Relaxed structures: SnSi10C

In SnSi10C, one Si atom in 40 (site 10 of 10) was replaced by Al, P or Ga. All runs used one cell of 48 atoms, in which the atoms and the lattice relaxed.

Al substituting for Si (site 10 of 10) in SnSi10C (Pm), 1 in 40, relaxed in r2SCAN:
48
Lattice="-6.6414 -7.484 0.0025 -6.6414 7.484 0.0025 6.6449 0 -9.3259" pbc="T T T"
Si -2.137 -3.734 -7.952
Si -2.127 0 -7.962
Si -2.137 3.734 -7.952
Si 4.501 0 -7.946
Si -5.615 -1.89 -7.671
Si 1.043 -1.869 -7.684
Si -5.615 1.89 -7.671
Si 1.043 1.869 -7.684
Si -3.302 -1.866 -7.201
Si 3.351 -1.88 -7.197
Si -3.302 1.866 -7.201
Si 3.351 1.88 -7.197
Si -0.075 -3.731 -6.82
Si -6.709 0 -6.836
Si -0.078 0 -6.833
Si -0.075 3.731 -6.82
Sn -3.091 -5.628 -4.63
Sn -3.096 -1.88 -4.629
Sn -3.096 1.88 -4.629
Sn -3.091 5.628 -4.63
Si -0.205 -3.73 -4.45
Si -6.839 0 -4.458
Si -0.2 0 -4.469
Si -0.205 3.73 -4.45
C -7.609 -1.871 -3.816
C -0.98 -1.873 -3.811
C -7.609 1.871 -3.816
C -0.98 1.873 -3.811
Si -4.596 -3.755 -3.714
Si -4.59 0 -3.723
Si 2.027 0 -3.743
Si -4.596 3.755 -3.714
Si -7.663 -1.875 -1.887
Si -1.08 -1.884 -1.882
Si -7.663 1.875 -1.887
Si -1.08 1.884 -1.882
Si -4.425 -3.764 -1.421
Al -11.037 0 -1.381
Si -4.416 0 -1.43
Si -4.425 3.764 -1.421
Si -8.775 -3.722 -0.976
Si -8.676 0 -0.968
Si -2.128 0 -0.97
Si -8.775 3.722 -0.976
Si -5.675 -5.576 -0.696
Si -5.592 -1.882 -0.732
Si -5.592 1.882 -0.732
Si -5.675 5.576 -0.696

Al substituting for Si (site 10 of 10) in SnSi10C (Pm), 1 in 40, relaxed in PBEsol:
48
Lattice="-6.6127 -7.4589 0.0016 -6.6127 7.4589 0.0016 6.615 0 -9.3059" pbc="T T T"
Si -2.11 0 -7.954
Si -2.121 -3.723 -7.945
Si 4.485 0 -7.936
Si -2.121 3.723 -7.945
Si 1.026 -1.862 -7.662
Si 1.026 1.862 -7.662
Si -5.603 -1.885 -7.647
Si -5.603 1.885 -7.647
Si -3.292 -1.859 -7.2
Si 3.331 -1.874 -7.191
Si -3.292 1.859 -7.2
Si 3.331 1.874 -7.191
Si -0.082 -3.717 -6.787
Si -6.686 0 -6.805
Si -0.082 0 -6.798
Si -0.082 3.717 -6.787
Sn -3.071 -5.611 -4.627
Sn -3.075 -1.873 -4.63
Sn -3.075 1.873 -4.63
Sn -3.071 5.611 -4.627
Si -0.218 -3.716 -4.429
Si -6.823 0 -4.44
Si -0.213 0 -4.443
Si -0.218 3.716 -4.429
C -7.57 -1.867 -3.824
C -0.97 -1.862 -3.815
C -7.57 1.867 -3.824
C -0.97 1.862 -3.815
Si -4.578 -3.742 -3.704
Si -4.573 0 -3.714
Si 2.019 0 -3.716
Si -4.578 3.742 -3.704
Si -7.622 -1.874 -1.906
Si -1.076 -1.875 -1.898
Si -7.622 1.874 -1.906
Si -1.076 1.875 -1.898
Si -4.403 -3.755 -1.408
Si -4.397 0 -1.418
Si -4.403 3.755 -1.408
Al -10.978 0 -1.349
Si -8.725 -3.71 -0.984
Si -8.61 0 -0.975
Si -2.109 0 -0.973
Si -8.725 3.71 -0.984
Si -5.664 -5.558 -0.686
Si -5.574 -1.878 -0.724
Si -5.574 1.878 -0.724
Si -5.664 5.558 -0.686

P substituting for Si (site 10 of 10) in SnSi10C (Pm), 1 in 40, relaxed in r2SCAN:
48
Lattice="-6.5843 -7.555 -0.0159 -6.5843 7.555 -0.0159 6.5621 0 -9.2366" pbc="T T T"
Si -2.148 -3.787 -7.885
Si -2.151 0 -7.872
Si 4.439 0 -7.871
Si -2.148 3.787 -7.885
Si -5.561 -1.87 -7.631
Si 1.009 -1.891 -7.609
Si -5.561 1.87 -7.631
Si 1.009 1.891 -7.609
Si -3.273 -1.895 -7.131
Si 3.299 -1.879 -7.112
Si -3.273 1.895 -7.131
Si 3.299 1.879 -7.112
Si -0.081 -3.786 -6.79
Si -6.674 0 -6.785
Si -0.072 0 -6.767
Si -0.081 3.786 -6.79
Sn -3.088 -5.653 -4.56
Sn -3.091 -1.888 -4.571
Sn -3.091 1.888 -4.571
Sn -3.088 5.653 -4.56
Si -0.222 -3.785 -4.414
Si -6.796 0 -4.411
Si -0.219 0 -4.381
Si -0.222 3.785 -4.414
C -7.554 -1.89 -3.814
C -0.968 -1.89 -3.808
C -7.554 1.89 -3.814
C -0.968 1.89 -3.808
Si -4.553 -3.771 -3.741
Si -4.544 0 -3.734
Si 2.049 0 -3.69
Si -4.553 3.771 -3.741
Si -7.658 -1.894 -1.901
Si -1.049 -1.868 -1.895
Si -7.658 1.894 -1.901
Si -1.049 1.868 -1.895
P -10.987 0 -1.453
Si -4.392 -3.77 -1.446
Si -4.407 0 -1.437
Si -4.392 3.77 -1.446
Si -8.685 -3.795 -0.995
Si -8.707 0 -0.993
Si -2.119 0 -0.981
Si -8.685 3.795 -0.995
Si -5.557 -5.678 -0.748
Si -5.587 -1.885 -0.729
Si -5.587 1.885 -0.729
Si -5.557 5.678 -0.748

P substituting for Si (site 10 of 10) in SnSi10C (Pm), 1 in 40, relaxed in PBEsol:
48
Lattice="-6.5719 -7.5097 -0.0174 -6.5719 7.5097 -0.0174 6.5476 0 -9.2111" pbc="T T T"
Si -2.133 -3.765 -7.871
Si -2.135 0 -7.863
Si 4.441 0 -7.861
Si -2.133 3.765 -7.871
Si -5.559 -1.859 -7.609
Si 0.998 -1.88 -7.583
Si -5.559 1.859 -7.609
Si 0.998 1.88 -7.583
Si -3.272 -1.883 -7.126
Si 3.288 -1.866 -7.103
Si -3.272 1.883 -7.126
Si 3.288 1.866 -7.103
Si -0.086 -3.765 -6.753
Si -6.668 0 -6.753
Si -0.086 3.765 -6.753
Si -0.078 0 -6.733
Sn -3.07 -5.622 -4.556
Sn -3.072 -1.872 -4.57
Sn -3.072 1.872 -4.57
Sn -3.07 5.622 -4.556
Si -0.239 -3.763 -4.386
Si -6.811 0 -4.39
Si -0.245 0 -4.36
Si -0.239 3.763 -4.386
C -7.535 -1.877 -3.819
C -0.961 -1.88 -3.813
C -7.535 1.877 -3.819
C -0.961 1.88 -3.813
Si -4.555 -3.746 -3.723
Si -4.556 0 -3.713
Si 2.026 0 -3.669
Si -4.555 3.746 -3.723
Si -7.638 -1.885 -1.912
Si -1.037 -1.858 -1.907
Si -7.638 1.885 -1.912
Si -1.037 1.858 -1.907
Si -4.376 -3.745 -1.428
P -10.961 0 -1.438
Si -4.394 0 -1.415
Si -4.376 3.745 -1.428
Si -8.655 -3.775 -0.999
Si -8.682 0 -1.003
Si -2.104 0 -0.99
Si -8.655 3.775 -0.999
Si -5.555 -5.643 -0.746
Si -5.59 -1.876 -0.722
Si -5.59 1.876 -0.722
Si -5.555 5.643 -0.746

Ga substituting for Si (site 10 of 10) in SnSi10C (Pm), 1 in 40, relaxed in r2SCAN:
48
Lattice="-6.6328 -7.4782 0.0018 -6.6328 7.4782 0.0018 6.6353 0 -9.3217" pbc="T T T"
Si -2.123 0 -7.958
Si -2.134 -3.732 -7.948
Si 4.496 0 -7.944
Si -2.134 3.732 -7.948
Si -5.605 -1.884 -7.676
Si 1.041 -1.868 -7.681
Si -5.605 1.884 -7.676
Si 1.041 1.868 -7.681
Si -3.296 -1.863 -7.197
Si 3.346 -1.877 -7.194
Si -3.296 1.863 -7.197
Si 3.346 1.877 -7.194
Si -0.073 -3.732 -6.82
Si -6.699 0 -6.833
Si -0.074 0 -6.828
Si -0.073 3.732 -6.82
Sn -3.092 -5.626 -4.628
Sn -3.09 -1.878 -4.628
Sn -3.09 1.878 -4.628
Sn -3.092 5.626 -4.628
Si -6.832 0 -4.457
Si -0.193 0 -4.462
Si -0.205 -3.732 -4.45
Si -0.205 3.732 -4.45
C -7.603 -1.868 -3.815
C -0.975 -1.873 -3.81
C -7.603 1.868 -3.815
C -0.975 1.873 -3.81
Si -4.59 -3.749 -3.713
Si -4.585 0 -3.721
Si 2.03 0 -3.712
Si -4.59 3.749 -3.713
Si -7.669 -1.865 -1.885
Si -1.067 -1.881 -1.881
Si -7.669 1.865 -1.885
Si -1.067 1.881 -1.881
Si -4.421 -3.757 -1.42
Ga -11.032 0 -1.387
Si -4.411 0 -1.43
Si -4.421 3.757 -1.42
Si -8.762 -3.723 -0.975
Si -8.714 0 -0.971
Si -2.121 0 -0.971
Si -8.762 3.723 -0.975
Si -5.642 -5.596 -0.709
Si -5.596 -1.877 -0.731
Si -5.596 1.877 -0.731
Si -5.642 5.596 -0.709

Ga substituting for Si (site 10 of 10) in SnSi10C (Pm), 1 in 40, relaxed in PBEsol:
48
Lattice="-6.6041 -7.454 0.0003 -6.6041 7.454 0.0003 6.6045 0 -9.3022" pbc="T T T"
Si -2.107 0 -7.951
Si -2.119 -3.72 -7.942
Si 4.48 0 -7.934
Si -2.119 3.72 -7.942
Si -5.593 -1.879 -7.654
Si 1.023 -1.861 -7.66
Si -5.593 1.879 -7.654
Si 1.023 1.861 -7.66
Si -3.286 -1.856 -7.195
Si 3.325 -1.872 -7.189
Si -3.286 1.856 -7.195
Si 3.325 1.872 -7.189
Si -0.08 -3.718 -6.788
Si -6.677 0 -6.804
Si -0.079 0 -6.794
Si -0.08 3.718 -6.788
Sn -3.072 -5.609 -4.627
Sn -3.069 -1.871 -4.628
Sn -3.069 1.871 -4.628
Sn -3.072 5.609 -4.627
Si -0.218 -3.719 -4.429
Si -6.817 0 -4.439
Si -0.206 0 -4.438
Si -0.218 3.719 -4.429
C -7.564 -1.864 -3.823
C -0.965 -1.863 -3.814
C -7.564 1.864 -3.823
C -0.965 1.863 -3.814
Si -4.572 -3.737 -3.703
Si -4.568 0 -3.712
Si 2.021 0 -3.691
Si -4.572 3.737 -3.703
Si -7.631 -1.861 -1.904
Si -1.062 -1.874 -1.895
Si -7.631 1.861 -1.904
Si -1.062 1.874 -1.895
Si -4.4 -3.745 -1.407
Ga -10.98 0 -1.364
Si -4.39 0 -1.417
Si -4.4 3.745 -1.407
Si -8.712 -3.711 -0.983
Si -8.658 0 -0.979
Si -2.1 0 -0.975
Si -8.712 3.711 -0.983
Si -5.629 -5.577 -0.7
Si -5.58 -1.87 -0.723
Si -5.58 1.87 -0.723
Si -5.629 5.577 -0.7
